FeCo3Cr2O8 (Cm)

The starting structure is that of Mn2Cr3FeO8 (R-3m), with Mn replaced by Cr, and Cr replaced by Co.

VASP relaxed the atoms and the lattice in PBE+U, with PBE PAW potentials (O, Cr_pv, Fe_pv, Co), a 520 eV cutoff, Gaussian smearing of 0.05 eV, U = 3.7 eV on Cr d, U = 5.3 eV on Fe d, U = 3.32 eV on Co d and 5×5×5 k-points along the computed cell's own vectors. r2SCAN was run once at that geometry, with no U, from the same starting spins. Its potential for Cr has the 3p shell in the core. The spins are collinear and spin–orbit coupling is left out, so no moment has an orbital part. An atom's moment is the part within a sphere round it, so the atoms' moments needn't add up to the cell's. In a test, such moments on V to Ni lay typically 0.2 to 0.4 μB from measured ordered moments. In a test, a search of spin orders like the one below ended with antiparallel spins for three in four known antiferromagnets, and with parallel ones for seven in eight ferromagnets.

Computing times, on virtual CPUs of a shared Intel Xeon server
Method | k-points | Work | Runs | Total CPU time
PBE+U (VASP) | 5×5×5 | 1 cell of 14 atoms, relaxed | 40 | 15 h
r2SCAN (VASP) | 5×5×5 | 1 cell of 14 atoms, fixed geometry | 1 | 4.3 h
A total includes any relaxation, mostly from another method's geometry, and further runs for band edges, spin states, other properties or references, whose cells and meshes can differ.

The PBE+U formation energy is against the pure elements, each relaxed by the same method but with no U on Cr, Fe or Co. It includes the fitted corrections of Wang et al. (2021) that the Materials Project uses: −0.687 eV for each O, −1.999 eV for each Cr, −2.256 eV for each Fe and −1.638 eV for each Co. In a test on known compounds, such values lay typically 0.05 eV per atom from measured enthalpies, and over 0.18 in one case of ten. It doesn't show whether the crystal is stable against other compounds.

The crystal is monoclinic (Cm). Its 14-atom cell in extended XYZ format, in Å:
14
Lattice="2.9989 1.7314 4.8444 -3.0343 1.6691 4.8871 -0.0717 -3.4623 4.8871" pbc="T T T"
O 0.036 0.021 3.585
O -0.135 -0.078 10.976
O 1.595 0.921 5.993
O -1.674 0.784 6.092
O -0.158 -1.841 6.092
O -1.587 -0.916 8.602
O 1.479 -0.859 8.506
O -0.005 1.711 8.506
Cr -0.068 -0.039 9.17
Cr -0.012 -0.007 5.494
Fe 0.005 0.003 0.036
Co 1.468 0.848 2.427
Co -1.499 0.824 2.462
Co -0.036 -1.71 2.462

Spin moments in μB, in the same order of atoms:
PBE+U: 0.01 −0.06 0.06 0.10 0.10 −0.03 0.01 0.01 2.13 −2.87 4.23 2.67 −2.69 −2.69
r2SCAN: −0.02 −0.05 0.05 0.12 0.12 −0.02 0.04 0.04 2.03 −2.71 3.97 2.64 −2.62 −2.62

Property | Method and value
Net spin moment of the 14-atom cell | PBE+U gives 1.00 μB, r2SCAN gives 1.00 μB
Formation energy | PBE+U gives −1.585 eV/atom
Volume | PBE+U gives 10.84 Å³ per atom

In PBE+U the state given has antiparallel spins that don't cancel, and a gap at the computed k-points. Its spins started with sizes of 4 μB on Cr, 5 μB on Fe and 4 μB on Co. The crystal was first relaxed from a start with parallel spins, and two other patterns of signs were then tried at that geometry. The lower lay 10 meV per atom of Co, Cr or Fe below the first state, so it was relaxed in its turn and is the one given. The first had parallel spins, with a net moment of 19.00 μB for this cell. So small a difference leaves the true order open. The same was done from low starting moments on Co, which ended 79 meV per atom higher, with up to 0.3 μB on Co. The relaxation kept the symmetry of the atoms and their starting spins. Any distortions of under 0.02 Å were then averaged out. The crystal started in the space group R-3m and ended in Cm. That change may belong to this one state at 0 K, and need not be seen in a sample.